Crystal record: CdPbO3 (R-3c)

CdPbO3 was built from CdCO3 (R-3c) by replacing C by Pb.

Method
The geometry is from r2SCAN (VASP, 520 eV cutoff) under symmetry constraints. Single-point runs followed with the hybrid HSE06 (VASP). Values from PBEsol (VASP) and the machine-learned potential MACE-MPA-0 follow a separate relaxation.

Computing times, on virtual CPUs of a shared Intel Xeon server
Method | k-points | One run
r2SCAN (VASP) | 7×7×7 | not given
r2SCAN (GPAW) | 7×7×7 | 3.9 min on 8 CPUs
PBEsol (VASP) | 7×7×7 | not given
r2SCAN+D3(BJ) (VASP) | 7×7×7 | not given
HSE06 (VASP) | 4×4×4 | not given
MACE-MPA-0 | n/a | under 1 s on 1 CPU
One run is the wall time to compute the 10-atom cell from scratch, at fixed geometry with those k-points, plus any analysis of its bands, orbitals and charges, which differs between methods.

The cell's proportions changed by 34% as it relaxed. A machine-learned potential finds that this structure, once disturbed, distorts and gains at least 126 meV per atom. Spin-orbit coupling is left out of the properties listed below, though the crystal holds Pb.

Structure
The crystal is trigonal (R-3c). Its primitive cell in POSCAR format:
CdPbO3
1.0
2.9468 5.104 0
-2.9468 5.104 0
0 -3.4027 4.8488
Pb O Cd
2 6 2
Direct
0.75 0.75 0.25
0.25 0.25 0.75
0.75 0.4016 0.25
0.0984 0.75 0.25
0.5984 0.9016 0.75
0.25 0.5984 0.75
0.9016 0.25 0.75
0.4016 0.0984 0.25
0.5 0.5 0.5
0 0 0

Cd has 6 O at 2.27 Å; Pb has 3 O at 2.05 Å.

Stability
At 0 K, PBEsol finds it unstable against strain.

Properties
Property | Method and value
Band gap (eV) | r2SCAN gives 0.00, HSE06 gives 0.45, PBEsol gives 0.00
Formation energy (eV/atom) | r2SCAN gives −0.942, PBEsol gives −0.828, MACE-MPA-0 gives −0.907
Volume per atom (Å³) | r2SCAN gives 14.59, PBEsol gives 14.32, MACE-MPA-0 gives 15.00
Highest TO phonon at Γ (cm⁻¹) | PBEsol gives 537, MACE-MPA-0 gives 530

It has no band gap in r2SCAN.